Relaxed structures: Zn2V2O7

Shear strain was applied to Zn2V2O7 between [010] and [100]. The strain is the decrease of the right angle between them, in hundredths of a radian. Only the atoms relaxed in the strained cells.

Zn2V2O7 (C2/c), +0.75% shear strain between [010] and [100], relaxed in r2SCAN:
{"group": "P-1", "cell": {"a": 5.548, "b": 5.59, "c": 10.098, "alpha": 104.35, "beta": 104.22, "gamma": 95.8}, "sites": [["O", "2i", 0.0142, 0.2073, 0.1046], ["O", "2i", 0.0566, 0.5151, 0.6385], ["O", "2i", 0.2016, 0.368, 0.8861], ["O", "2i", 0.2065, 0.0155, 0.6054], ["O", "2i", 0.3109, 0.6882, 0.2501], ["O", "2i", 0.3664, 0.1989, 0.3856], ["O", "2i", 0.4862, 0.9463, 0.862], ["V", "2i", 0.0098, 0.5009, 0.206], ["V", "2i", 0.498, 0.988, 0.2935], ["Zn", "2i", 0.1021, 0.2519, 0.4793], ["Zn", "2i", 0.2516, 0.1037, 0.9789]]}

Zn2V2O7 (C2/c), +0.75% shear strain between [010] and [100], relaxed in PBEsol:
{"group": "P-1", "cell": {"a": 5.561, "b": 5.603, "c": 10.088, "alpha": 104.31, "beta": 104.18, "gamma": 95.19}, "sites": [["O", "2i", 0.0134, 0.2088, 0.1039], ["O", "2i", 0.0534, 0.5121, 0.6376], ["O", "2i", 0.1918, 0.3585, 0.8831], ["O", "2i", 0.2081, 0.0146, 0.6046], ["O", "2i", 0.3164, 0.6827, 0.25], ["O", "2i", 0.3567, 0.1891, 0.3826], ["O", "2i", 0.4891, 0.9494, 0.8628], ["V", "2i", 0.0152, 0.5028, 0.2069], ["V", "2i", 0.496, 0.9825, 0.2926], ["Zn", "2i", 0.0963, 0.249, 0.478], ["Zn", "2i", 0.2486, 0.0979, 0.9775]]}

Zn2V2O7 (C2/c), +1.5% shear strain between [010] and [100], relaxed in r2SCAN:
{"group": "P-1", "cell": {"a": 5.527, "b": 5.61, "c": 10.098, "alpha": 104.42, "beta": 104.16, "gamma": 95.8}, "sites": [["O", "2i", 0.0136, 0.2077, 0.1042], ["O", "2i", 0.0581, 0.5157, 0.6387], ["O", "2i", 0.2028, 0.3688, 0.8864], ["O", "2i", 0.206, 0.0161, 0.6058], ["O", "2i", 0.3105, 0.6877, 0.2502], ["O", "2i", 0.3657, 0.1976, 0.3854], ["O", "2i", 0.4869, 0.9478, 0.8622], ["V", "2i", 0.0087, 0.5003, 0.2058], ["V", "2i", 0.4974, 0.9869, 0.2932], ["Zn", "2i", 0.1013, 0.252, 0.4796], ["Zn", "2i", 0.2514, 0.1044, 0.9787]]}

Zn2V2O7 (C2/c), +1.5% shear strain between [010] and [100], relaxed in PBEsol:
{"group": "P-1", "cell": {"a": 5.54, "b": 5.624, "c": 10.088, "alpha": 104.38, "beta": 104.12, "gamma": 95.19}, "sites": [["O", "2i", 0.0128, 0.2091, 0.1036], ["O", "2i", 0.0548, 0.5126, 0.6378], ["O", "2i", 0.1932, 0.3594, 0.8834], ["O", "2i", 0.2077, 0.0153, 0.6049], ["O", "2i", 0.3159, 0.6822, 0.2501], ["O", "2i", 0.3559, 0.1877, 0.3823], ["O", "2i", 0.4897, 0.9507, 0.863], ["V", "2i", 0.0141, 0.5022, 0.2066], ["V", "2i", 0.4954, 0.9814, 0.2923], ["Zn", "2i", 0.0955, 0.2492, 0.4782], ["Zn", "2i", 0.2485, 0.0987, 0.9773]]}

Zn2V2O7 (C2/c), +2.25% shear strain between [010] and [100], relaxed in r2SCAN:
{"group": "P-1", "cell": {"a": 5.506, "b": 5.631, "c": 10.098, "alpha": 104.48, "beta": 104.09, "gamma": 95.8}, "sites": [["O", "2i", 0.013, 0.2081, 0.1039], ["O", "2i", 0.0595, 0.5163, 0.6389], ["O", "2i", 0.2041, 0.3696, 0.8866], ["O", "2i", 0.2056, 0.0168, 0.6062], ["O", "2i", 0.3102, 0.6872, 0.2504], ["O", "2i", 0.3649, 0.1962, 0.3852], ["O", "2i", 0.4877, 0.9493, 0.8624], ["V", "2i", 0.0076, 0.4997, 0.2055], ["V", "2i", 0.4968, 0.9858, 0.293], ["Zn", "2i", 0.1005, 0.2522, 0.4798], ["Zn", "2i", 0.2513, 0.1052, 0.9785]]}

Zn2V2O7 (C2/c), +2.25% shear strain between [010] and [100], relaxed in PBEsol:
{"group": "P-1", "cell": {"a": 5.519, "b": 5.645, "c": 10.088, "alpha": 104.44, "beta": 104.05, "gamma": 95.19}, "sites": [["O", "2i", 0.0121, 0.2094, 0.1032], ["O", "2i", 0.0561, 0.5132, 0.638], ["O", "2i", 0.1946, 0.3603, 0.8837], ["O", "2i", 0.2074, 0.0159, 0.6053], ["O", "2i", 0.3155, 0.6817, 0.2501], ["O", "2i", 0.355, 0.1863, 0.382], ["O", "2i", 0.4903, 0.9521, 0.8632], ["V", "2i", 0.013, 0.5016, 0.2063], ["V", "2i", 0.4949, 0.9802, 0.292], ["Zn", "2i", 0.0946, 0.2493, 0.4784], ["Zn", "2i", 0.2483, 0.0995, 0.9772]]}
